Crystal record: InSb3Te6 (Pm)

The starting structure is that of Sb2Te3 (R-3m), with 1/4 of the Sb replaced by In in one ordered arrangement.

We optimised the atoms and lattice with plane-wave PBE+D3(BJ) in VASP, keeping the symmetry. For comparison we relaxed it with the machine-learned potential PET-OMAD-S+D3(BJ).

Computing times, on virtual CPUs of a shared server
Method | k-points | One run
PBE+D3(BJ) (VASP) | 4×6×3 | 4 min on 2 CPUs
PET-OMAD-S+D3(BJ) | n/a | under 1 s on 1 CPU
One run is the wall time to compute the 10-atom cell from scratch, at fixed geometry with those k-points, plus any analysis of its bands, orbitals and charges, which differs between methods.

data_InSb3Te6
_symmetry_space_group_name_H-M 'Pm'
_symmetry_Int_Tables_number 6
_cell_length_a 7.342
_cell_length_b 4.289
_cell_length_c 10.147
_cell_angle_alpha 90
_cell_angle_beta 102.91
_cell_angle_gamma 90
loop_
_atom_site_label
_atom_site_fract_x
_atom_site_fract_y
_atom_site_fract_z
In1 0.0999 0.5 0.8024
Sb1 0.5994 0 0.8006
Sb2 0.396 0 0.1965
Sb3 0.8979 0.5 0.1961
Te1 0.7885 0 0.3683
Te2 0.215 0 0.6396
Te3 0.0054 0 0.9945
Te4 0.2861 0.5 0.3715
Te5 0.7142 0.5 0.6313
Te6 0.4976 0.5 0.9992

In has 6 Te at 2.94 to 3.15 Å; Sb has 6 Te at 2.93 to 3.18 Å.

Property | PBE+D3(BJ) | PET-OMAD-S+D3(BJ)
Formation energy (eV/atom) | −0.156 | −0.157
Volume per atom (Å³) | 31.15 | 29.19
Bulk modulus (GPa) | n/a | 49

It has no band gap in PBE+D3(BJ).

At 0 K, PET-OMAD-S+D3(BJ) finds no imaginary vibration in a supercell of 80 atoms.